Relaxed structures: LiFeAl2O6

Films of LiFeAl2O6 with (010) faces were cut to different thicknesses. Each has the bulk's composition, and bare surfaces. Indices refer to the conventional cell of the ordered crystal (C2/m). The in-plane lattice was held at the bulk's, and all atoms relaxed.

LiFeAl2O6 (C2/m), spin-polarized, not the ground state, relaxed in HSE06:
{"group": "C2/m", "cell": {"a": 4.824, "b": 8.385, "c": 5.41, "beta": 111.72}, "sites": [["Al", "4h", 0, 0.1676, 0.5], ["Fe", "2d", 0, 0.5, 0.5], ["Li", "2a", 0, 0, 0], ["O", "4i", 0.2495, 0.5, 0.3092], ["O", "8j", 0.2454, 0.3394, 0.6928]]}

LiFeAl2O6 (C2/m), spin-polarized, not the ground state, relaxed in PBEsol:
{"group": "C2/m", "cell": {"a": 4.824, "b": 8.41, "c": 5.352, "beta": 111.61}, "sites": [["Al", "4h", 0, 0.1684, 0.5], ["Fe", "2d", 0, 0.5, 0.5], ["Li", "2a", 0, 0, 0], ["O", "4i", 0.2496, 0, 0.6938], ["O", "8j", 0.2454, 0.339, 0.6964]]}

LiFeAl2O6 (C2/m), spin-polarized, not the ground state, relaxed in r2SCAN:
{"group": "C2/m", "cell": {"a": 4.825, "b": 8.406, "c": 5.288, "beta": 110.87}, "sites": [["Al", "4h", 0, 0.1682, 0.5], ["Fe", "2d", 0, 0.5, 0.5], ["Li", "2a", 0, 0, 0], ["O", "4i", 0.2455, 0, 0.6947], ["O", "8j", 0.2426, 0.3388, 0.6965]]}

The (010) surface of LiFeAl2O6 (C2/m), 4.2 Å film, spin-polarized, not the ground state, relaxed in HSE06:
10
Lattice="5.474 -0.0252 0 -1.8387 4.4632 0 0 0 15.8316" pbc="T T F"
O 3.239 1.205 6.567
O 0.397 3.233 6.567
Al 1.818 2.219 6.688
Fe 2.737 -0.013 7.916
O 1.173 1.02 7.916
Li -0.919 2.232 7.916
O 2.462 3.418 7.916
Al 1.818 2.219 9.144
O 3.239 1.205 9.264
O 0.397 3.233 9.264

The (010) surface of LiFeAl2O6 (C2/m), 4.2 Å film, spin-polarized, not the ground state, relaxed in PBEsol:
10
Lattice="5.3519 0.0002 0 -1.777 4.4844 0 0 0 15.8316" pbc="T T F"
O 3.201 1.198 6.565
O 0.374 3.286 6.565
Al 1.787 2.242 6.682
Fe 2.676 0 7.916
O 1.108 1.054 7.916
Li -0.888 2.242 7.916
O 2.467 3.43 7.916
Al 1.787 2.242 9.149
O 3.201 1.198 9.267
O 0.374 3.286 9.267

The (010) surface of LiFeAl2O6 (C2/m), 4.2 Å film, spin-polarized, not the ground state, relaxed in r2SCAN:
10
Lattice="5.2799 0.025 0 -1.7323 4.5034 0 0 0 15.8316" pbc="T T F"
O 3.172 1.214 6.562
O 0.376 3.314 6.562
Al 1.774 2.264 6.681
Fe 2.64 0.012 7.916
O 1.09 1.091 7.916
Li -0.866 2.252 7.916
O 2.457 3.437 7.916
Al 1.774 2.264 9.151
O 3.172 1.214 9.269
O 0.376 3.314 9.269

The (010) surface of LiFeAl2O6 (C2/m), 8.4 Å film, spin-polarized, not the ground state, relaxed in HSE06:
20
Lattice="5.474 -0.0252 0 -1.8387 4.4632 0 0 0 20.0364" pbc="T T F"
O 3.234 1.205 6.553
O 0.402 3.233 6.553
Al 1.818 2.219 6.779
Fe 2.737 -0.013 7.801
O 1.202 1.036 7.961
O 2.433 3.402 7.961
Li -0.919 2.232 8.074
O 3.315 1.103 9.235
O 0.321 3.335 9.235
Al 1.818 2.219 9.406
Al 2.737 -0.013 10.63
O 1.24 1.103 10.802
O 2.395 3.335 10.802
Li 0 0 11.963
O 3.353 1.17 12.076
O 0.283 3.268 12.076
Fe 1.818 2.219 12.235
Al 2.737 -0.013 13.258
O 1.321 1.001 13.483
O 2.314 3.437 13.483

The (010) surface of LiFeAl2O6 (C2/m), 8.4 Å film, spin-polarized, not the ground state, relaxed in PBEsol:
20
Lattice="5.3519 0.0002 0 -1.777 4.4844 0 0 0 20.0364" pbc="T T F"
O 3.198 1.209 6.538
O 0.377 3.275 6.538
Al 1.787 2.242 6.77
Fe 2.676 0 7.79
O 1.145 1.067 7.961
O 2.43 3.418 7.961
Li -0.888 2.242 8.083
O 3.278 1.106 9.231
O 0.297 3.379 9.231
Al 1.787 2.242 9.411
Al 2.676 0 10.626
O 1.186 1.136 10.805
O 2.389 3.348 10.805
Li 0 0 11.953
O 3.319 1.175 12.075
O 0.256 3.309 12.075
Fe 1.787 2.242 12.246
Al 2.676 0 13.267
O 1.265 1.033 13.498
O 2.31 3.452 13.498

The (010) surface of LiFeAl2O6 (C2/m), 8.4 Å film, spin-polarized, not the ground state, relaxed in r2SCAN:
20
Lattice="5.2799 0.025 0 -1.7323 4.5034 0 0 0 20.0364" pbc="T T F"
O 3.169 1.221 6.54
O 0.378 3.308 6.54
Al 1.774 2.264 6.765
Fe 2.64 0.012 7.795
O 1.121 1.105 7.958
O 2.426 3.423 7.958
Li -0.866 2.252 8.059
O 3.244 1.114 9.236
O 0.303 3.414 9.236
Al 1.774 2.264 9.408
Al 2.64 0.012 10.628
O 1.169 1.162 10.801
O 2.378 3.366 10.801
Li 0 0 11.977
O 3.292 1.172 12.079
O 0.255 3.357 12.079
Fe 1.774 2.264 12.241
Al 2.64 0.012 13.271
O 1.244 1.056 13.496
O 2.303 3.472 13.496

The (010) surface of LiFeAl2O6 (C2/m), 12.6 Å film, spin-polarized, not the ground state, relaxed in HSE06:
30
Lattice="5.474 -0.0252 0 -1.8387 4.4632 0 0 0 24.2412" pbc="T T F"
O 3.237 1.205 6.566
O 0.398 3.233 6.566
Al 1.818 2.219 6.773
Fe 2.737 -0.013 7.82
O 1.2 1.039 7.96
O 2.435 3.399 7.96
Li -0.919 2.232 8.083
O 3.31 1.098 9.255
O 0.325 3.34 9.255
Al 1.818 2.219 9.379
Al 2.737 -0.013 10.694
O 1.217 1.11 10.781
O 2.418 3.328 10.781
Li 0 0 12.121
O 3.3 1.117 12.121
Fe 1.818 2.219 12.121
O 0.335 3.321 12.121
Al 2.737 -0.013 13.548
O 1.217 1.11 13.46
O 2.418 3.328 13.46
Al 1.818 2.219 14.862
O 3.31 1.098 14.987
O 0.325 3.34 14.987
Li -0.919 2.232 16.158
O 1.2 1.039 16.281
O 2.435 3.399 16.281
Fe 2.737 -0.013 16.422
Al 1.818 2.219 17.468
O 3.237 1.205 17.675
O 0.398 3.233 17.675

The (010) surface of LiFeAl2O6 (C2/m), 12.6 Å film, spin-polarized, not the ground state, relaxed in PBEsol:
30
Lattice="5.3519 0.0002 0 -1.777 4.4844 0 0 0 24.2412" pbc="T T F"
O 3.202 1.208 6.545
O 0.373 3.277 6.545
Al 1.787 2.242 6.757
Fe 2.676 0 7.802
O 1.142 1.069 7.951
O 2.433 3.415 7.951
Li -0.888 2.242 8.089
O 3.272 1.102 9.245
O 0.303 3.383 9.245
Al 1.787 2.242 9.376
Al 2.676 0 10.681
O 1.165 1.14 10.774
O 2.41 3.345 10.774
Li 0 0 12.121
O 3.264 1.116 12.121
Fe 1.787 2.242 12.121
O 0.311 3.368 12.121
O 1.165 1.14 13.468
O 2.41 3.345 13.468
Al 2.676 0 13.56
Al 1.787 2.242 14.865
O 3.272 1.102 14.996
O 0.303 3.383 14.996
Li -0.888 2.242 16.152
O 1.142 1.069 16.29
O 2.433 3.415 16.29
Fe 2.676 0 16.439
Al 1.787 2.242 17.484
O 3.202 1.208 17.696
O 0.373 3.277 17.696

The (010) surface of LiFeAl2O6 (C2/m), 12.6 Å film, spin-polarized, not the ground state, relaxed in r2SCAN:
30
Lattice="5.2799 0.025 0 -1.7323 4.5034 0 0 0 24.2412" pbc="T T F"
O 3.173 1.22 6.547
O 0.375 3.308 6.547
Al 1.774 2.264 6.753
Fe 2.64 0.012 7.807
O 1.12 1.107 7.949
O 2.428 3.421 7.949
Li -0.866 2.252 8.061
O 3.239 1.11 9.249
O 0.308 3.418 9.249
Al 1.774 2.264 9.375
Al 2.64 0.012 10.683
O 1.148 1.167 10.772
O 2.399 3.362 10.772
Li 0 0 12.121
O 3.238 1.119 12.121
Fe 1.774 2.264 12.121
O 0.309 3.409 12.121
O 1.148 1.167 13.469
O 2.399 3.362 13.469
Al 2.64 0.012 13.558
Al 1.774 2.264 14.866
O 3.239 1.11 14.992
O 0.308 3.418 14.992
Li -0.866 2.252 16.18
O 1.12 1.107 16.292
O 2.428 3.421 16.292
Fe 2.64 0.012 16.434
Al 1.774 2.264 17.488
O 3.173 1.22 17.694
O 0.375 3.308 17.694

The (010) surface of LiFeAl2O6 (C2/m), 16.8 Å film, spin-polarized, not the ground state, relaxed in HSE06:
40
Lattice="5.474 -0.0252 0 -1.8387 4.4632 0 0 0 28.446" pbc="T T F"
O 3.237 1.205 6.573
O 0.398 3.233 6.573
Al 1.818 2.219 6.782
Fe 2.737 -0.013 7.826
O 1.2 1.039 7.968
O 2.435 3.399 7.968
Li -0.919 2.232 8.092
O 3.31 1.098 9.261
O 0.326 3.34 9.261
Al 1.818 2.219 9.391
Al 2.737 -0.013 10.695
O 1.217 1.11 10.793
O 2.418 3.328 10.793
Li 0 0 12.119
O 3.304 1.118 12.12
Fe 1.818 2.219 12.139
O 0.332 3.32 12.12
Al 2.737 -0.013 13.523
O 1.224 1.113 13.48
O 2.411 3.325 13.48
Al 1.818 2.219 14.923
O 3.33 1.093 14.966
O 0.305 3.345 14.966
Fe 2.737 -0.013 16.307
O 1.251 1.088 16.326
Li -0.919 2.232 16.327
O 2.384 3.35 16.326
O 3.337 1.096 17.653
O 0.298 3.342 17.653
Al 1.818 2.219 17.751
Al 2.737 -0.013 19.055
O 1.245 1.108 19.185
O 2.39 3.33 19.185
Li 0 0 20.354
O 3.354 1.168 20.478
O 0.281 3.27 20.478
Fe 1.818 2.219 20.62
Al 2.737 -0.013 21.664
O 1.318 1.002 21.873
O 2.318 3.436 21.873

The (010) surface of LiFeAl2O6 (C2/m), 16.8 Å film, spin-polarized, not the ground state, relaxed in PBEsol:
40
Lattice="5.3519 0.0002 0 -1.777 4.4844 0 0 0 28.446" pbc="T T F"
O 3.202 1.208 6.544
O 0.373 3.276 6.544
Al 1.787 2.242 6.759
Fe 2.676 0 7.8
O 1.142 1.069 7.953
O 2.432 3.416 7.953
Li -0.888 2.242 8.09
O 3.272 1.102 9.244
O 0.303 3.383 9.244
Al 1.787 2.242 9.381
Al 2.676 0 10.675
O 1.165 1.14 10.779
O 2.41 3.345 10.779
Li 0 0 12.111
O 3.267 1.118 12.112
Fe 1.787 2.242 12.132
O 0.308 3.367 12.112
Al 2.676 0 13.527
O 1.173 1.142 13.48
O 2.402 3.343 13.48
Al 1.787 2.242 14.919
O 3.29 1.101 14.966
O 0.285 3.384 14.966
Fe 2.676 0 16.314
O 1.197 1.124 16.334
Li -0.888 2.242 16.335
O 2.378 3.36 16.334
O 3.299 1.102 17.667
O 0.276 3.382 17.667
Al 1.787 2.242 17.771
Al 2.676 0 19.065
O 1.192 1.14 19.202
O 2.383 3.344 19.202
Li 0 0 20.356
O 3.321 1.173 20.493
O 0.254 3.311 20.493
Fe 1.787 2.242 20.646
Al 2.676 0 21.687
O 1.262 1.034 21.902
O 2.313 3.451 21.902

The (010) surface of LiFeAl2O6 (C2/m), 16.8 Å film, spin-polarized, not the ground state, relaxed in r2SCAN:
40
Lattice="5.2799 0.025 0 -1.7323 4.5034 0 0 0 28.446" pbc="T T F"
O 3.173 1.22 6.548
O 0.375 3.309 6.548
Al 1.774 2.264 6.756
Fe 2.64 0.012 7.808
O 1.12 1.108 7.951
O 2.428 3.421 7.951
Li -0.866 2.252 8.064
O 3.24 1.111 9.248
O 0.308 3.418 9.248
Al 1.774 2.264 9.38
Al 2.64 0.012 10.679
O 1.148 1.167 10.776
O 2.399 3.362 10.776
Li 0 0 12.111
O 3.242 1.12 12.114
Fe 1.774 2.264 12.132
O 0.306 3.408 12.114
Al 2.64 0.012 13.527
O 1.155 1.169 13.481
O 2.392 3.359 13.481
Al 1.774 2.264 14.919
O 3.258 1.108 14.965
O 0.289 3.421 14.965
Fe 2.64 0.012 16.314
O 1.172 1.156 16.332
Li -0.866 2.252 16.335
O 2.376 3.372 16.332
O 3.265 1.11 17.67
O 0.282 3.418 17.67
Al 1.774 2.264 17.767
Al 2.64 0.012 19.066
O 1.174 1.166 19.198
O 2.373 3.362 19.198
Li 0 0 20.382
O 3.294 1.169 20.495
O 0.253 3.359 20.495
Fe 1.774 2.264 20.638
Al 2.64 0.012 21.69
O 1.241 1.057 21.898
O 2.307 3.472 21.898
